Orthorhombic Y2Sc3In2N7 from first principles

The starting structure is that of ScN (Fm-3m), with 2/7 of the Sc replaced by Y and 2/7 of the Sc replaced by In in one ordered arrangement.

We optimised the atoms and lattice with plane-wave PBE in VASP, keeping the symmetry. We then ran mBJ (VASP) on the result. For comparison we relaxed it with the machine-learned potential PET-MAD-S 1.6+D3(BJ).

Computing times, on virtual CPUs of a shared server
Method | k-points | One run
PBE (VASP) | 8×8×8 | 2.8 min on 8 CPUs
mBJ (VASP) | 8×8×8 | 10 min on 12 CPUs
PET-MAD-S 1.6+D3(BJ) | n/a | under 1 s on 1 CPU
One run is the wall time to compute the 14-atom cell from scratch, at fixed geometry with those k-points, plus any analysis of its bands, orbitals and charges, which differs between methods.

data_Y2Sc3In2N7
_symmetry_space_group_name_H-M 'Imm2'
_symmetry_Int_Tables_number 44
_cell_length_a 3.324
_cell_length_b 4.731
_cell_length_c 23.005
_cell_angle_alpha 90
_cell_angle_beta 90
_cell_angle_gamma 90
loop_
_atom_site_label
_atom_site_fract_x
_atom_site_fract_y
_atom_site_fract_z
N1 0 0.5 0.0011
N2 0 0.5 0.4275
N3 0.5 0 0.3623
N4 0 0.5 0.2787
N5 0.5 0 0.2143
N6 0 0.5 0.1415
N7 0.5 0 0.0722
Sc1 0 0 0.4294
Sc2 0 0 0.7121
Sc3 0 0 0.5734
Y1 0 0 0.0008
Y2 0 0 0.2858
In1 0 0 0.8575
In2 0 0 0.1432

At 0 K, PET-MAD-S 1.6+D3(BJ) finds no imaginary vibration in a supercell of 56 atoms.

Property | Method and value
Band gap (eV) | PBE gives 0.98, mBJ gives 1.86
Formation energy (eV/atom) | PBE gives −1.172, PET-MAD-S 1.6+D3(BJ) gives −1.551
Volume per atom (Å³) | PBE gives 12.92, PET-MAD-S 1.6+D3(BJ) gives 12.54
Bulk modulus (GPa) | PET-MAD-S 1.6+D3(BJ) gives 183

In PBE the gap is direct; the valence edge is mainly N p; the conduction edge is mainly Sc d and Y d.